Crystal record: WTi2VO8 (Pmmm)

The starting structure is that of TiO2 (P4_2/mnm), with 1/4 of the Ti replaced by W and 1/4 of the Ti replaced by V in one ordered arrangement.

The geometry is from PBE (VASP, 520 eV cutoff) under symmetry constraints. Single-point runs followed with SCAN (VASP). Values from the machine-learned potential SevenNet-0 follow a separate relaxation.

Computing times, on virtual CPUs of a shared server
Method | k-points | One run
PBE (VASP) | 12×5×5 | 3.1 min on 8 CPUs
SCAN (VASP) | 12×5×5 | 7.5 min on 8 CPUs
SevenNet-0 | n/a | under 1 s on 1 CPU
One run is the wall time to compute the 12-atom cell from scratch, at fixed geometry with those k-points, plus any analysis of its bands, orbitals and charges, which differs between methods.

The density of states is a broadened average over interpolated bands, and can be 20% or more from the value at the Fermi level itself. PBE often misses the gap of magnetic compounds like this one. The spins were started parallel, and another order may lie lower. The k-mesh alone can make changes of about 3% in the density of states, so its trend here is hardly resolved.

Property | Method and value
Formation energy (eV/atom) | PBE gives −2.546
Spin moment per atom (μB) | PBE gives 0.17, SCAN gives 0.19
Volume per atom (Å³) | PBE gives 10.81, SevenNet-0 gives 11.14
Density of states within 0.4 eV of E_F (states/eV per atom) | PBE gives 0.49, SCAN gives 0.37

It has no band gap in PBE, and the states at the Fermi level are mainly V d, Ti d and W d.

At 0 K, SevenNet-0 finds it unstable against strain.

data_WTi2VO8
_symmetry_space_group_name_H-M 'Pmmm'
_symmetry_Int_Tables_number 47
_cell_length_a 2.924
_cell_length_b 6.598
_cell_length_c 6.724
_cell_angle_alpha 90
_cell_angle_beta 90
_cell_angle_gamma 90
loop_
_atom_site_label
_atom_site_fract_x
_atom_site_fract_y
_atom_site_fract_z
O1 0.5 0 0.2973
O2 0 0.2953 0.5
O3 0.5 0.5 0.1987
O4 0 0.1959 0
Ti1 0.5 0 0
Ti2 0.5 0.5 0.5
V1 0 0.5 0
W1 0 0 0.5